Relaxed structures: LiTaO3

The crystal structure of LiTaO3 was changed from R3c to P4/mbm or Cmcm. The composition was held, and the atoms and the lattice relaxed within each structure's symmetry.

LiTaO3 (P4/mbm), unstable to distortion according to a learned potential, relaxed in LDA (GPAW):
{"group": "P4/mbm", "cell": {"a": 5.315, "c": 3.883}, "sites": [["Li", "2c", 0, 0.5, 0.5], ["O", "2b", 0, 0, 0.5], ["O", "4g", 0.1753, 0.3247, 0], ["Ta", "2a", 0, 0, 0]]}

LiTaO3 (Cmcm), relaxed in LDA (GPAW):
{"group": "Cmcm", "cell": {"a": 6.493, "b": 7.442, "c": 5.582}, "sites": [["Li", "4b", 0, 0.5, 0], ["O", "4c", 0, 0.3169, 0.75], ["O", "8e", 0.1913, 0, 0], ["Ta", "4c", 0, 0.0787, 0.75]]}
